Relaxed structures: CdZn3O4

In CdZn3O4, every Zn atom was replaced by Mg or Co. Each began in the structure of CdZn3O4, and the atoms and the lattice relaxed within its symmetry.

CdZn3O4 (Pm), relaxed in PBEsol (VASP):
{"group": "Pm", "cell": {"a": 5.37, "b": 3.3, "c": 5.802, "beta": 90.46}, "sites": [["Cd", "1a", 0.4958, 0, 0.6603], ["O", "1a", 0.0854, 0, 0.6638], ["O", "1a", 0.6319, 0, 0.3097], ["O", "1b", 0.1283, 0.5, 0.1688], ["O", "1b", 0.6377, 0.5, 0.8611], ["Zn", "1a", 0.0002, 0, 0.3263], ["Zn", "1b", 0.0003, 0.5, 0.8421], ["Zn", "1b", 0.4992, 0.5, 0.1679]]}
